Relaxed structures: CsC8

Films of CsC8 with (10-10) faces were cut to different thicknesses. Each has the bulk's composition, and bare surfaces. The in-plane lattice was held at the bulk's, and all atoms relaxed.

The (10-10) surface of CsC8 (P6/mmm), 8.6 Å film, relaxed in PBEsol (GPAW):
18
Lattice="4.9517 0 0 0 5.8988 0 0 0 20.1548" pbc="T T F"
Cs 2.476 2.949 5.517
C 0 0 6.486
C 2.476 0 6.498
C 1.235 0 7.191
C 3.716 0 7.191
C 1.237 0 8.655
C 3.715 0 8.655
C 0 0 9.359
C 2.476 0 9.356
C 0 0 10.798
C 2.476 0 10.796
C 1.239 0 11.5
C 3.712 0 11.5
C 1.24 0 12.964
C 3.711 0 12.964
C 0 0 13.657
C 2.476 0 13.669
Cs 0 2.949 14.638

The (10-10) surface of CsC8 (P6/mmm), 12.9 Å film, relaxed in PBEsol (GPAW):
27
Lattice="4.9517 0 0 0 5.8988 0 0 0 24.4477" pbc="T T F"
Cs 2.476 2.949 5.386
C 0 0 6.47
C 2.476 0 6.483
C 1.235 0 7.195
C 3.717 0 7.195
C 1.237 0 8.651
C 3.714 0 8.651
C 0 0 9.361
C 2.476 0 9.361
C 0 0 10.794
C 2.476 0 10.793
C 1.24 0 11.508
C 3.712 0 11.508
Cs 0 2.949 12.224
C 1.24 0 12.94
C 3.712 0 12.94
C 0 0 13.654
C 2.476 0 13.655
C 0 0 15.086
C 2.476 0 15.087
C 1.237 0 15.797
C 3.714 0 15.797
C 1.235 0 17.253
C 3.717 0 17.253
C 0 0 17.978
C 2.476 0 17.964
Cs 2.476 2.949 19.062

The (10-10) surface of CsC8 (P6/mmm), 17.2 Å film, relaxed in PBEsol (GPAW):
36
Lattice="4.9517 0 0 0 5.8988 0 0 0 28.7406" pbc="T T F"
Cs 2.476 2.949 5.368
C 0 0 6.464
C 2.476 0 6.478
C 1.235 0 7.19
C 3.717 0 7.19
C 1.237 0 8.646
C 3.714 0 8.646
C 0 0 9.358
C 2.476 0 9.357
C 0 0 10.791
C 2.476 0 10.791
C 1.24 0 11.505
C 3.712 0 11.505
Cs 0 2.949 11.865
C 1.239 0 12.94
C 3.713 0 12.94
C 0 0 13.65
C 2.476 0 13.652
C 0 0 15.089
C 2.476 0 15.09
C 1.237 0 15.8
C 3.715 0 15.8
Cs 2.476 2.949 16.876
C 1.236 0 17.236
C 3.715 0 17.236
C 0 0 17.949
C 2.476 0 17.949
C 0 0 19.383
C 2.476 0 19.383
C 1.238 0 20.094
C 3.713 0 20.094
C 1.241 0 21.55
C 3.711 0 21.55
C 0 0 22.262
C 2.476 0 22.276
Cs 0 2.949 23.373
